Relaxed structures: Cs2AgInBr3Cl3

One point defect at a time was put into Cs2AgInBr3Cl3: Cl vacancy (4-fold site); In interstitial. The perfect cell has 30 atoms. Its lattice was held, and the atoms relaxed.

A neutral Cl vacancy (4-fold site) in Cs2AgInBr3Cl3 (Fmm2), 30-atom cell, relaxed in PBEsol:
29
Lattice="7.612 0.0731 0 -0.0731 -7.612 0 -3.7694 3.7694 -15.6711" pbc="T T T"
Br -1.925 -1.968 -15.534
Br 1.914 -1.914 -15.51
Cl -1.937 1.937 -15.477
Br 1.968 1.925 -15.534
Cl 0.002 -0.002 -13.054
Cs -0.032 -3.816 -13.039
Cs 3.816 0.032 -13.039
Cl 1.853 -1.853 -10.585
Br -1.931 1.931 -10.567
Br -1.944 -1.937 -10.544
In 0.009 -0.009 -10.526
Br 1.937 1.944 -10.544
Ag 3.676 -3.676 -10.274
Cl 0.01 -0.01 -7.987
Cs -0.047 -3.823 -7.829
Cs 3.823 0.047 -7.829
Cl 3.844 -3.844 -7.703
Ag -0.065 0.065 -5.365
Br 1.878 -5.696 -5.197
In 3.798 -3.798 -5.165
Br 1.895 -1.895 -5.233
Br 5.696 -1.878 -5.197
Cl 5.613 -5.613 -5.143
Cl 0.036 -0.036 -2.684
Cs -0.034 -3.836 -2.617
Cl 3.773 -3.773 -2.599
Cs 3.836 0.034 -2.617
In 0.038 -0.038 -0.214
Ag 3.714 -3.714 -0.002

A neutral In interstitial in Cs2AgInBr3Cl3 (Fmm2), 30-atom cell, relaxed in PBEsol:
31
Lattice="7.612 0.0731 0 -0.0731 -7.612 0 -3.7694 3.7694 -15.6711" pbc="T T T"
Br 2.059 1.989 -15.559
Br -1.843 -1.859 -15.457
Ag 0.036 0.155 -15.54
In -3.744 -3.747 -15.441
Cl -1.728 2.139 -15.235
Cs 0.076 -3.736 -12.893
Cl 3.666 -3.656 -12.938
Cl 0.099 -0.033 -12.925
Cs 3.768 0.05 -12.914
Br -1.937 -1.936 -10.444
Cl 1.76 -1.876 -10.365
In -0.032 -0.037 -10.39
Br -1.917 1.865 -10.407
Ag 3.66 -3.728 -10.337
Br 1.871 1.868 -10.349
Cs 3.625 -0.177 -8.011
Cs -0.08 -3.79 -7.912
Cl -0.069 -0.093 -7.841
Cl 3.685 -3.817 -7.747
Cl 5.006 1.315 -5.412
In 3.544 -3.888 -5.219
Ag -0.276 -0.162 -5.234
Br 1.379 -5.56 -5.075
Br 1.991 -1.703 -5.109
Br 5.869 -2.385 -4.959
In 6.314 -5.247 -3.353
Cl 3.752 -3.943 -2.541
Cs 3.717 -0.111 -2.355
Cl 0.226 -0.05 -2.377
Cs 0.705 -3.163 -2.041
Br 5.725 -5.589 -0.028
